Relaxed structures: FeCoPI

Sheets with different numbers of (001) layers were taken from layered FeCoPI, stacked as in the bulk. Indices refer to the conventional cell of the ordered crystal (Pmm2). On the tetragonal axes of the simpler crystal in which Fe and Co aren't told apart, (001) is of the type {001}. Each sheet stands free in vacuum, and its atoms and in-plane lattice relaxed.

A sheet of FeCoPI (Pmm2), 1 layer, relaxed in r2SCAN+rVV10 (VASP):
4
Lattice="3.7554 0 0 0 3.6917 0 0 0 15.7539" pbc="T T F"
P 0 1.846 6.541
Fe 0 0 7.645
Co 1.878 1.846 7.583
I 1.878 0 9.229

A sheet of FeCoPI (Pmm2), 1 layer, relaxed in rev-vdW-DF2 (VASP):
4
Lattice="3.7683 0 0 0 3.6957 0 0 0 15.7539" pbc="T T F"
P 0 1.848 6.514
Co 1.884 1.848 7.583
Fe 0 0 7.65
I 1.884 0 9.25

A sheet of FeCoPI (Pmm2), 2 layers, relaxed in r2SCAN+rVV10 (VASP):
8
Lattice="3.742 0 0 0 3.696 0 0 0 21.091" pbc="T T F"
P 0 1.848 6.502
Fe 0 0 7.598
Co 1.871 1.848 7.56
I 1.871 0 9.187
P 0 1.848 11.905
Fe 0 0 13.014
Co 1.871 1.848 12.967
I 1.871 0 14.61

A sheet of FeCoPI (Pmm2), 2 layers, relaxed in rev-vdW-DF2 (VASP):
8
Lattice="3.7533 0 0 0 3.7023 0 0 0 21.091" pbc="T T F"
P 0 1.851 6.505
Fe 0 0 7.633
Co 1.877 1.851 7.592
I 1.877 0 9.238
P 0 1.851 11.847
Co 1.877 1.851 12.938
Fe 0 0 12.988
I 1.877 0 14.603

A sheet of FeCoPI (Pmm2), 3 layers, relaxed in r2SCAN+rVV10 (VASP):
12
Lattice="3.7396 0 0 0 3.6961 0 0 0 26.4281" pbc="T T F"
P 0 1.848 6.483
Co 1.87 1.848 7.543
Fe 0 0 7.579
I 1.87 0 9.169
P 0 1.848 11.869
Co 1.87 1.848 12.937
Fe 0 0 12.974
I 1.87 0 14.567
P 0 1.848 17.259
Co 1.87 1.848 18.323
Fe 0 0 18.368
I 1.87 0 19.966

A sheet of FeCoPI (Pmm2), 3 layers, relaxed in rev-vdW-DF2 (VASP):
12
Lattice="3.7501 0 0 0 3.7025 0 0 0 26.4281" pbc="T T F"
P 0 1.851 6.5
Fe 0 0 7.628
Co 1.875 1.851 7.59
I 1.875 0 9.235
P 0 1.851 11.841
Co 1.875 1.851 12.941
Fe 0 0 12.979
I 1.875 0 14.592
P 0 1.851 17.184
Fe 0 0 18.326
Co 1.875 1.851 18.277
I 1.875 0 19.942
